Trigonal ZrTiFeAl3 from first principles

ZrTiFeAl3 was built from Zr2FeAl3 (R-3m) by replacing 50% of the Zr by Ti in an ordered pattern.

How was it computed?
We optimised the atoms and lattice with plane-wave r2SCAN in our DFT code, keeping the symmetry. We then ran PBEsol+SOC (VASP) on the result. For comparison we relaxed it with PBEsol (our DFT code) and the machine-learned potential PET-OMat-S.

Computing times, on virtual CPUs of a shared AMD EPYC server
Method | k-points | One run
r2SCAN (our DFT code) | 9×9×9 | 2.7 min on 1 CPU
PBEsol (our DFT code) | 9×9×9 | 79 s on 1 CPU
PBEsol+SOC (VASP) | 9×9×9 | not given
r2SCAN (our DFT code, second run) | 9×9×9 | 1.8 min on 1 CPU
rMS-RPBEl (VASP) | 9×9×9 | not given
PET-OMat-S | n/a | under 1 s on 1 CPU
PBEsol+DMFT (w2dynamics) | 10×10×10 | not given
One run is the wall time to compute the 6-atom cell from scratch, at fixed geometry with those k-points, plus any analysis of its bands, orbitals and charges, which differs between methods. DMFT's k-points and times are for primitive cells, which can have fewer atoms, and one run covers its bands and all the iterations of its loop.

r2SCAN tends to overstate a metal's moments. The density of states is a broadened average over interpolated bands, and can be 20% or more from the value at the Fermi level itself. The spins were started parallel, and another order may lie lower.

Where are the atoms?
Trigonal, R3m (No. 160, hexagonal axes), with a = 5.189 Å, c = 12.405 Å
Al 9b (0.3326, 0.1663, 0.1671)
Fe 3a (0, 0, 0.0003)
Ti 3a (0, 0, 0.3728)
Zr 3a (0, 0, 0.6256)

What does the calculation predict?
Property | Method and value
Formation energy (eV/atom) | PBEsol gives −0.412, PET-OMat-S gives −0.416
Spin moment per atom (μB) | PBEsol gives 0.23, PBEsol+SOC gives 0.26
Volume per atom (Å³) | PBEsol gives 15.52, PET-OMat-S gives 16.01
Bulk modulus (GPa) | PBEsol gives 127, PET-OMat-S gives 119
Density of states at E_F (states/eV per atom) | PBEsol gives 1.05, PBEsol+SOC gives 1.07
Shear modulus (GPa) | PBEsol gives 86, PET-OMat-S gives 70
Debye temperature from elasticity (K) | PBEsol gives 553, PET-OMat-S gives 503
Highest phonon at Γ (cm⁻¹) | PBEsol gives 507, PET-OMat-S gives 482

The force field EAM disagrees on the shear modulus, giving 40 GPa. The hybrid HSE06 in our DFT code has no result, as its electronic state failed the program's own checks. Dynamical mean-field theory (PBEsol+DMFT in w2dynamics; U = 6.6 eV and J = 0.82 eV on Fe d; U = 3.7 eV and J = 0.57 eV on Ti d) describes the paramagnet at 600 K. Such results depend on U and J. The paramagnet is a metal whose quasiparticles are damped, so its mass enhancement is rough. It has a mass enhancement of 1.6 and unscreened d moments of up to 1.1 μB.

What is known of its stability?
At 0 K, r2SCAN finds no imaginary vibration at the zone centre.